Relaxed structures: Fe4CoNi11

The amount of Cu in Fe4CoNi11 was varied, by putting it in place of one Fe atom (site 3 of 3) in cells of 32 and 16 atoms. In each cell the atoms and the lattice relaxed.

Cu substituting for Fe (site 3 of 3) in Fe4CoNi11 (P4/mmm), 12.5% Cu, spin-polarized, relaxed in PBEsol:
{"group": "I4/mmm", "cell": {"a": 4.932, "c": 27.917}, "sites": [["Co", "4c", 0, 0.5, 0], ["Cu", "2a", 0, 0, 0], ["Fe", "2b", 0, 0, 0.5], ["Fe", "4e", 0, 0, 0.1249], ["Fe", "4e", 0, 0, 0.2499], ["Fe", "4e", 0, 0, 0.376], ["Ni", "4d", 0, 0.5, 0.25], ["Ni", "8g", 0, 0.5, 0.1257], ["Ni", "16m", 0.2491, 0.2491, 0.4371], ["Ni", "16m", 0.2499, 0.2499, 0.3123]]}

Cu substituting for Fe (site 3 of 3) in Fe4CoNi11 (P4/mmm), 25% Cu, spin-polarized, relaxed in PBEsol:
{"group": "P4/mmm", "cell": {"a": 3.486, "c": 13.949}, "sites": [["Co", "1d", 0.5, 0.5, 0.5], ["Cu", "1b", 0, 0, 0.5], ["Fe", "1a", 0, 0, 0], ["Fe", "2g", 0, 0, 0.2522], ["Ni", "1c", 0.5, 0.5, 0], ["Ni", "2h", 0.5, 0.5, 0.2486], ["Ni", "4i", 0, 0.5, 0.1247], ["Ni", "4i", 0, 0.5, 0.3742]]}
